Relaxed structures: Sn6As2Se3S

One point defect at a time was put into Sn6As2Se3S: As vacancy; Se vacancy (site 2 of 2). The perfect cell has 36 atoms. Its lattice was held, and the atoms relaxed.

Sn6As2Se3S (P-1), relaxed in r2SCAN:
{"group": "P-1", "cell": {"a": 4.145, "b": 8.322, "c": 9.324, "alpha": 103.32, "beta": 102.84, "gamma": 90.0}, "sites": [["As", "2i", 0.3341, 0.1678, 0.6684], ["S", "1c", 0, 0.5, 0], ["Se", "1a", 0, 0, 0], ["Se", "2i", 0.3313, 0.6663, 0.6628], ["Sn", "2i", 0.1661, 0.5922, 0.3332], ["Sn", "2i", 0.1704, 0.0742, 0.3412], ["Sn", "2i", 0.4966, 0.2549, 0.9936]]}

Sn6As2Se3S (P-1), relaxed in PBEsol:
{"group": "P-1", "cell": {"a": 4.108, "b": 8.243, "c": 9.231, "alpha": 103.29, "beta": 102.86, "gamma": 90.0}, "sites": [["As", "2i", 0.3342, 0.1676, 0.6679], ["S", "1c", 0, 0.5, 0], ["Se", "1a", 0, 0, 0], ["Se", "2i", 0.3323, 0.6665, 0.6642], ["Sn", "2i", 0.1651, 0.591, 0.3312], ["Sn", "2i", 0.1696, 0.0753, 0.3401], ["Sn", "2i", 0.4971, 0.2556, 0.9946]]}

A neutral As vacancy in Sn6As2Se3S (P-1), 36-atom cell, relaxed in r2SCAN:
35
Lattice="1.9784 4.145 -8.0837 -9.0907 -2.0725 -0.0137 -1.9784 8.2899 8.0837" pbc="T T T"
Sn 1.4 6.203 -5.952
Se -4.646 4.22 -5.358
Sn -1.943 4.212 -4.767
S -7.966 2.24 -3.957
Sn -5.322 2.056 -3.312
Sn -5.337 6.213 -3.335
Se -2.404 6.225 -2.705
Se -2.372 1.875 -2.396
Sn -8.556 -0.063 -2.032
Sn -8.473 4.064 -2.039
Sn -8.509 8.244 -2.033
As -5.744 8.271 -1.395
As -5.7 -0.007 -1.348
As -5.701 4.17 -1.339
Sn -2.979 8.164 -0.667
Sn -3.021 -0.054 -0.583
Sn -2.949 4.092 -0.582
Se -9.03 2.106 -0.005
Se -9.078 6.294 0.013
Se -8.775 10.395 0.022
Sn -6.148 2.063 0.58
Sn -6.159 6.2 0.555
Sn -6.087 10.358 0.573
As -3.369 6.263 1.312
As -3.33 1.998 1.424
Sn -0.567 6.161 2.05
Sn -0.617 10.295 2.018
Se -6.714 4.166 2.668
Se -7.059 8.271 2.671
Sn -3.875 4.16 3.243
Sn -3.722 8.344 3.259
S -10.061 2.116 3.968
S -1.116 8.353 3.979
Sn -7.177 6.236 4.725
Se -4.372 6.403 5.08

A neutral As vacancy in Sn6As2Se3S (P-1), 36-atom cell, relaxed in PBEsol:
35
Lattice="1.9569 4.1075 -8.007 -8.9996 -2.0538 -0.0155 -1.9569 8.2151 8.007" pbc="T T T"
Sn 1.428 6.163 -5.937
Se -4.63 4.122 -5.301
Sn -1.832 4.088 -4.74
S -7.961 2.112 -3.949
Sn -5.235 2.043 -3.261
Sn -5.268 6.155 -3.302
Se -2.373 6.154 -2.7
Se -2.37 1.889 -2.442
Sn -8.416 4.091 -2.052
Sn -8.436 0.002 -2.036
As -5.7 8.201 -1.383
As -5.646 -0.031 -1.326
As -5.653 4.112 -1.326
Sn -2.938 8.172 -0.667
Sn -2.934 -0.078 -0.571
Sn -2.897 4.089 -0.577
Se -8.967 2.066 0.013
Se -0.013 8.252 0.004
Se -8.726 10.276 0.051
Sn -6.075 2.046 0.6
Sn -6.121 6.157 0.571
Sn -5.981 10.257 0.63
As -3.349 6.223 1.292
As -3.295 1.974 1.39
Sn -0.56 6.172 2.026
Sn -0.628 10.289 2.007
Se -6.668 4.112 2.643
Se -6.92 8.193 2.64
Sn -3.793 4.119 3.214
Sn -3.73 8.301 3.22
S -1.014 4.115 3.984
S -1.073 8.263 3.974
Sn -7.161 6.165 4.688
Se -4.321 6.308 5.069
Sn -10.406 4.105 5.942

A neutral Se vacancy (site 2 of 2) in Sn6As2Se3S (P-1), 36-atom cell, relaxed in r2SCAN:
35
Lattice="1.9784 4.145 -8.0837 -9.0907 -2.0725 -0.0137 -1.9784 8.2899 8.0837" pbc="T T T"
Sn 1.404 6.147 -6.001
Se -4.664 4.19 -5.415
Sn -1.967 4.088 -4.767
S -7.74 2.155 -4.049
Sn -5.239 2.056 -3.285
Sn -5.27 6.222 -3.293
Se -2.43 6.248 -2.611
Sn -8.545 8.217 -2.073
Sn 0.447 2.078 -2
Sn -8.496 4.079 -2.046
As -5.923 -0.007 -1.424
As -5.752 8.297 -1.374
As -5.717 4.168 -1.333
Sn -2.903 0.034 -0.611
Sn -2.979 4.199 -0.606
Sn -2.997 8.284 -0.623
Se -8.986 2.078 -0.079
Se -0.034 0.085 0.01
Se 0.005 8.329 -0.037
Sn -6.167 2.056 0.603
Sn -6.192 6.219 0.594
Sn -6.126 10.363 0.56
As -3.339 10.462 1.218
As -3.376 6.233 1.363
As -3.372 1.966 1.523
Sn -0.553 10.272 2.05
Sn -0.568 6.197 2.142
Se -6.662 8.261 2.645
Se -6.678 4.13 2.671
Sn -3.867 4.129 3.326
Sn -3.881 8.258 3.33
S -9.969 6.165 3.875
S -10.054 2.201 4.05
Sn -7.29 6.212 4.775
Se -4.378 6.233 5.304

A neutral Se vacancy (site 2 of 2) in Sn6As2Se3S (P-1), 36-atom cell, relaxed in PBEsol:
35
Lattice="1.9569 4.1075 -8.007 -8.9996 -2.0538 -0.0155 -1.9569 8.2151 8.007" pbc="T T T"
Sn 1.406 6.153 -5.957
Se -4.631 4.11 -5.337
Sn -1.894 4.031 -4.657
S -7.722 2.065 -3.986
Sn -5.16 2.036 -3.259
Sn -5.219 6.16 -3.274
Se -2.388 6.166 -2.596
Sn 0.441 2.069 -2.106
Sn -8.423 4.099 -2.048
As -5.856 -0.01 -1.38
As -5.697 8.212 -1.36
As -5.669 4.107 -1.322
Sn -2.908 0.051 -0.66
Sn -2.913 4.125 -0.581
Sn -2.934 8.23 -0.628
Se -0.022 0.018 -0.027
Se -8.956 2.056 -0.003
Se -0.015 8.222 -0.017
Sn -6.104 2.041 0.604
Sn -6.122 6.163 0.586
Sn -6.094 10.269 0.566
As -3.31 10.362 1.214
As -3.348 6.185 1.358
As -3.344 1.932 1.497
Sn -0.525 10.273 2.012
Sn -0.537 6.157 2.053
Se -6.616 8.184 2.625
Se -6.633 4.093 2.67
Sn -3.785 4.097 3.297
Sn -3.781 8.259 3.303
S -9.938 6.149 3.929
S -9.964 2.067 3.98
Sn -7.2 6.162 4.715
Se -4.332 6.173 5.262
Sn -10.414 4.104 5.929
